Monoclinic Hg2Mg3STe2Se2 from first principles

This crystal was modelled from Hg2Zn3SSe4 (R3m; itself made from Zn5SSe4 by substitution) by replacing Zn by Mg, then replacing 50% of the Se by Te in an ordered pattern.

VASP relaxed the cell in r2SCAN, with PBE PAW potentials (Mg, S, Se, Te, Hg), a 450 eV cutoff, Gaussian smearing of 0.02 eV. That geometry also served for the hybrid HSE06 (VASP).

Computing times, on virtual CPUs of a shared Intel Xeon server
Method | k-points | One run
r2SCAN (VASP) | 5×3×1 | not given
r2SCAN (GPAW) | 5×3×1 | 27 min on 8 CPUs
SCAN (VASP) | 5×3×1 | not given
TASK (GPAW) | 5×3×1 | 5.8 min on 6 CPUs
r2SCANh (VASP) | 3×2×1 | not given
HSE06 (VASP) | 3×2×1 | not given
One run is the wall time to compute the 20-atom cell from scratch, at fixed geometry with those k-points, plus any analysis of its bands, orbitals and charges, which differs between methods.

Spin-orbit coupling is left out of the properties listed below, though the crystal holds Hg and Te. The formation energy's elemental references include the S8 molecule.

The crystal is monoclinic (Pm). Its primitive cell in POSCAR format:
Hg2Mg3STe2Se2
1.0
0 -3.7995 2.1937
-0.0185 3.785 6.5557
-17.736 -1.24 -2.1477
S Mg Te Se Hg
2 6 4 4 4
Direct
0.5 0.4528 0.8565
0 0.9527 0.856
0.5 0.5129 0.9941
0 0.9823 0.993
0.5 0.31 0.393
0 0.7863 0.4004
0.5 0.9139 0.1888
0 0.3853 0.2006
0 0.5554 0.6574
0 0.1482 0.4484
0 0.7508 0.2444
0 0.3436 0.0454
0.5 0.049 0.6607
0.5 0.6476 0.4428
0.5 0.2489 0.2468
0.5 0.8512 0.0423
0 0.6067 0.8151
0.5 0.1041 0.8132
0 0.1903 0.6067
0.5 0.7078 0.5945

Band gap (eV): r2SCAN gives 0.17, HSE06 gives 0.65
Formation energy (eV/atom): r2SCAN gives −0.834
Volume per atom (Å³): r2SCAN gives 29.46

The r2SCAN gap is so narrow that the bands may be crossed or inverted. In GPAW, r2SCAN gives a band gap of 0.27 eV.

At 0 K, the machine-learned potential MACE-MPA-0 finds no imaginary vibration in a supercell of 40 atoms. Its r2SCAN energy of mixing from Hg2Mg3SSe4 and Hg2Mg3STe4 in the R3m structure is +10 meV/atom.